Relaxed structures: Ba5Bi2P

In Ba5Bi2P, one P atom in 4 was replaced by C or Se. All runs used one cell of 32 atoms, in which the atoms and the lattice relaxed.

Ba5Bi2P (P-1), relaxed in HSEsol:
{"group": "P-1", "cell": {"a": 7.962, "b": 9.201, "c": 10.224, "alpha": 85.42, "beta": 67.09, "gamma": 89.99}, "sites": [["Ba", "2i", 0.0782, 0.7498, 0.9999], ["Ba", "2i", 0.15, 0.3048, 0.5584], ["Ba", "2i", 0.2728, 0.0735, 0.1873], ["Ba", "2i", 0.2917, 0.8048, 0.5585], ["Ba", "2i", 0.4602, 0.4264, 0.8127], ["Bi", "2i", 0.1134, 0.4331, 0.2011], ["Bi", "2i", 0.3141, 0.0669, 0.7992], ["P", "1b", 0, 0, 0.5], ["P", "1h", 0.5, 0.5, 0.5]]}

C substituting for P in Ba5Bi2P (P-1), 1 in 4, relaxed in r2SCAN:
32
Lattice="-9.6178 -4.0633 0.0256 0.8151 8.0751 -9.2023 0.7352 -7.9748 -9.1252" pbc="T T T"
Ba 1.33 0.681 -16.016
Ba -3.991 -3.347 -15.63
Bi -0.7 -1.716 -14.317
Bi -6.593 -2.244 -13.109
Ba -0.716 3.007 -13.098
Ba -0.756 -5.059 -12.991
Ba -3.235 -0.494 -11.936
Ba 0.934 -0.505 -11.414
Ba -4.496 -4.53 -10.942
Ba -4.337 3.658 -10.847
Ba -6.979 -0.958 -9.79
Bi -1.218 -6.373 -9.7
Bi -1.082 1.886 -9.715
Ba -6.704 -9.358 -9.601
P -4.034 -1.982 -9.151
Ba -1.363 5.395 -8.701
Bi -6.985 -5.849 -8.587
Bi -6.85 2.41 -8.602
Ba -1.088 -3.005 -8.512
Ba -3.731 -7.621 -7.455
Ba -3.571 0.567 -7.359
Ba -9.002 -3.458 -6.888
Ba -4.833 -3.469 -6.366
Ba -7.311 1.096 -5.311
Ba -7.352 -6.97 -5.204
Bi -1.475 -1.719 -5.193
P -4.401 2.006 -4.588
P -4.441 -6.019 -4.55
Bi -7.368 -2.247 -3.985
Ba -4.076 -0.616 -2.672
Ba -9.398 -4.644 -2.286
C -4.809 -2.032 0.013

C substituting for P in Ba5Bi2P (P-1), 1 in 4, relaxed in PBEsol:
32
Lattice="-9.6818 -3.7838 0.1088 0.893 7.5366 -9.2241 0.8162 -7.4196 -9.1253" pbc="T T T"
Ba 1.494 0.777 -16.084
Ba -3.902 -2.987 -15.558
Bi -0.588 -1.48 -14.397
Ba -0.629 2.68 -13.153
Ba -0.673 -4.778 -13.016
Bi -6.522 -2.155 -13.04
Ba -3.152 -0.567 -11.955
Ba -8.607 -4.416 -11.355
Ba -4.443 -4.337 -10.861
Ba -4.306 3.308 -10.788
Bi -1.003 1.616 -9.82
Bi -1.151 -5.958 -9.744
Ba -6.924 -1.03 -9.715
Ba -6.635 -8.705 -9.544
P -3.986 -1.833 -9.12
Ba -1.337 5.038 -8.696
Ba -1.049 -2.637 -8.525
Bi -6.822 2.291 -8.496
Bi -6.969 -5.282 -8.421
Ba -3.666 -6.975 -7.453
Ba -3.53 0.67 -7.38
Ba 0.634 0.749 -6.886
Ba -4.82 -3.1 -6.285
Bi -1.45 -1.512 -5.201
Ba -7.299 1.111 -5.224
Ba -7.344 -6.347 -5.087
P -4.394 1.876 -4.558
P -4.433 -5.602 -4.508
Bi -7.385 -2.187 -3.844
Ba -4.07 -0.68 -2.683
Ba -9.466 -4.444 -2.157
C -4.841 -1.892 0.054

C substituting for P in Ba5Bi2P (P-1), 1 in 4, relaxed in HSE06:
32
Lattice="-9.6319 -4.0612 0.0293 0.8197 8.0713 -9.1768 0.7448 -7.9823 -9.1092" pbc="T T T"
Ba 1.341 0.675 -15.982
Ba -3.992 -3.363 -15.607
Bi -0.686 -1.716 -14.273
Bi -6.602 -2.257 -13.08
Ba -0.721 3.001 -13.061
Ba -0.757 -5.07 -12.97
Ba -3.23 -0.489 -11.904
Ba 0.945 -0.51 -11.386
Ba -4.495 -4.526 -10.926
Ba -4.347 3.661 -10.811
Ba -6.97 -0.963 -9.769
Bi -1.2 -6.375 -9.685
Bi -1.076 1.874 -9.69
Ba -6.697 -9.349 -9.595
P -4.034 -1.986 -9.128
Ba -1.371 5.377 -8.662
Bi -6.991 -5.846 -8.567
Bi -6.868 2.403 -8.572
Ba -1.098 -3.009 -8.487
Ba -3.721 -7.633 -7.446
Ba -3.572 0.553 -7.331
Ba -9.013 -3.462 -6.871
Ba -4.837 -3.483 -6.353
Ba -7.311 1.098 -5.286
Ba -7.346 -6.973 -5.196
Bi -1.465 -1.715 -5.177
P -4.406 2.005 -4.574
P -4.444 -6.022 -4.54
Bi -7.381 -2.257 -3.983
Ba -4.076 -0.609 -2.65
Ba -9.409 -4.648 -2.275
C -4.816 -2.031 0.015

C substituting for P in Ba5Bi2P (P-1), 1 in 4, relaxed in HSEsol:
32
Lattice="-9.5147 -3.9742 0.0381 0.8175 7.9006 -9.1137 0.7441 -7.811 -9.0441" pbc="T T T"
Ba 1.341 0.683 -15.874
Ba -3.919 -3.262 -15.482
Bi -0.671 -1.66 -14.189
Bi -6.496 -2.22 -12.979
Ba -0.681 2.903 -12.987
Ba -0.719 -4.979 -12.88
Ba -3.185 -0.508 -11.826
Ba 0.954 -0.528 -11.314
Ba -4.427 -4.463 -10.829
Ba -4.278 3.56 -10.728
Ba -6.891 -0.964 -9.694
Bi -1.179 -6.249 -9.625
Bi -1.052 1.819 -9.647
Ba -6.624 -9.167 -9.515
P -3.977 -1.942 -9.06
Ba -1.329 5.282 -8.605
Bi -6.901 -5.703 -8.473
Bi -6.774 2.364 -8.494
Ba -1.062 -2.921 -8.426
Ba -3.675 -7.445 -7.392
Ba -3.526 0.579 -7.291
Ba -8.907 -3.356 -6.806
Ba -4.768 -3.377 -6.294
Ba -7.234 1.094 -5.239
Ba -7.272 -6.788 -5.133
Bi -1.457 -1.665 -5.141
P -4.385 -5.893 -4.503
P -4.349 1.963 -4.538
Bi -7.282 -2.224 -3.93
Ba -4.034 -0.623 -2.637
Ba -9.294 -4.568 -2.246
C -4.757 -1.987 0.019

Se substituting for P in Ba5Bi2P (P-1), 1 in 4, relaxed in r2SCAN:
32
Lattice="-9.4911 -4.0277 0.0246 0.7702 8.0879 -9.3131 0.7989 -8.0943 -9.3157" pbc="T T T"
Ba 1.354 0.648 -16.293
Ba -3.997 -3.505 -15.705
Bi -0.72 -1.727 -14.632
Ba -0.635 -5.097 -13.292
Bi -6.462 -2.326 -13.309
Ba -0.653 3.008 -13.267
Ba -3.173 -0.573 -12.141
Ba 0.951 -0.653 -11.639
Ba -4.356 3.431 -11.187
Ba -4.366 -4.603 -11.111
Ba -6.981 -9.131 -10.001
Bi -1.088 -6.406 -9.951
Ba -6.861 -1.031 -9.989
Bi -1.092 1.753 -9.933
P -3.961 -2.017 -9.302
Bi -6.83 -5.787 -8.671
Bi -6.834 2.372 -8.653
Ba -1.061 -3.003 -8.615
Ba -0.941 5.097 -8.603
Ba -3.556 0.569 -7.493
Ba -3.566 -7.465 -7.417
Ba -8.873 -3.381 -6.966
Ba -4.749 -3.461 -6.463
Ba -7.269 -7.042 -5.337
Bi -1.46 -1.708 -5.295
Ba -7.287 1.063 -5.312
P -4.346 -6.061 -4.646
P -4.36 2.03 -4.644
Bi -7.202 -2.307 -3.972
Ba -3.925 -0.529 -2.899
Ba -9.276 -4.682 -2.311
Se -4.746 -2.014 0.012

Se substituting for P in Ba5Bi2P (P-1), 1 in 4, relaxed in PBEsol:
32
Lattice="-9.4088 -3.8778 0.0686 0.8078 7.7846 -9.2316 0.8363 -7.7954 -9.2384" pbc="T T T"
Ba 1.412 0.678 -16.146
Ba -3.889 -3.318 -15.543
Bi -0.641 -1.641 -14.51
Ba -0.571 -4.962 -13.183
Ba -0.593 2.863 -13.151
Bi -6.341 -2.281 -13.139
Ba -3.081 -0.606 -12.022
Ba 0.992 -0.677 -11.533
Ba -4.267 3.248 -11.055
Ba -4.281 -4.488 -10.989
Ba -6.863 -8.857 -9.869
Bi -1.027 -6.212 -9.882
Ba -6.747 -1.019 -9.869
Bi -1.034 1.669 -9.854
P -3.882 -1.944 -9.201
Bi -6.73 -5.557 -8.547
Ba -1.017 -2.87 -8.533
Bi -6.737 2.324 -8.52
Ba -0.902 4.969 -8.533
Ba -3.484 0.6 -7.412
Ba -3.497 -7.137 -7.347
Ba -8.757 -3.212 -6.869
Ba -4.684 -3.282 -6.379
Ba -7.172 -6.751 -5.251
Bi -1.423 -1.608 -5.263
Ba -7.193 1.074 -5.219
P -4.286 -5.837 -4.585
P -4.3 1.953 -4.582
Bi -7.124 -2.248 -3.892
Ba -3.875 -0.57 -2.858
Ba -9.176 -4.567 -2.255
Se -4.704 -1.939 0.034

Se substituting for P in Ba5Bi2P (P-1), 1 in 4, relaxed in HSE06:
32
Lattice="-9.5134 -4.0183 0.038 0.7839 8.0721 -9.2998 0.8137 -8.0749 -9.2993" pbc="T T T"
Ba 1.383 0.656 -16.269
Ba -3.991 -3.498 -15.67
Bi -0.696 -1.706 -14.612
Ba -0.634 -5.074 -13.258
Bi -6.464 -2.322 -13.278
Ba -0.652 3 -13.239
Ba -3.157 -0.567 -12.112
Ba 0.976 -0.661 -11.624
Ba -4.361 3.427 -11.169
Ba -4.368 -4.588 -11.087
Ba -6.971 -9.1 -9.982
Ba -6.85 -1.033 -9.965
Bi -1.069 -6.397 -9.929
Bi -1.077 1.737 -9.921
P -3.958 -2.011 -9.281
Bi -6.839 -5.758 -8.64
Ba -1.066 -2.988 -8.597
Bi -6.847 2.375 -8.632
Ba -0.945 5.078 -8.58
Ba -3.548 0.567 -7.474
Ba -3.555 -7.448 -7.392
Ba -8.891 -3.36 -6.937
Ba -4.759 -3.455 -6.449
Ba -7.264 -7.021 -5.322
Bi -1.451 -1.699 -5.283
Ba -7.282 1.052 -5.303
P -4.35 -6.047 -4.631
P -4.365 2.027 -4.631
Bi -7.22 -2.315 -3.95
Ba -3.925 -0.523 -2.891
Ba -9.299 -4.677 -2.292
Se -4.757 -2.009 0.019

Se substituting for P in Ba5Bi2P (P-1), 1 in 4, relaxed in HSEsol:
32
Lattice="-9.3797 -3.9509 0.042 0.7791 7.9324 -9.2162 0.8075 -7.9417 -9.2213" pbc="T T T"
Ba 1.369 0.653 -16.125
Ba -3.919 -3.421 -15.534
Bi -0.681 -1.68 -14.486
Ba -0.599 -5.013 -13.153
Bi -6.361 -2.296 -13.151
Ba -0.617 2.934 -13.128
Ba -3.11 -0.581 -12.008
Ba 0.964 -0.66 -11.518
Ba -4.283 3.348 -11.057
Ba -4.296 -4.534 -10.988
Ba -6.88 -8.978 -9.886
Bi -1.053 -6.304 -9.855
Ba -6.765 -1.022 -9.874
Bi -1.059 1.708 -9.837
P -3.897 -1.98 -9.198
Bi -6.734 -5.668 -8.559
Ba -1.028 -2.938 -8.522
Bi -6.74 2.344 -8.541
Ba -0.913 5.018 -8.51
Ba -3.498 0.574 -7.408
Ba -3.51 -7.308 -7.339
Ba -8.757 -3.3 -6.878
Ba -4.683 -3.38 -6.387
Ba -7.176 -6.894 -5.267
Bi -1.432 -1.664 -5.244
Ba -7.194 1.053 -5.242
P -4.286 -5.946 -4.59
P -4.3 1.991 -4.587
Bi -7.112 -2.281 -3.91
Ba -3.874 -0.539 -2.861
Ba -9.162 -4.613 -2.271
Se -4.69 -1.975 0.021
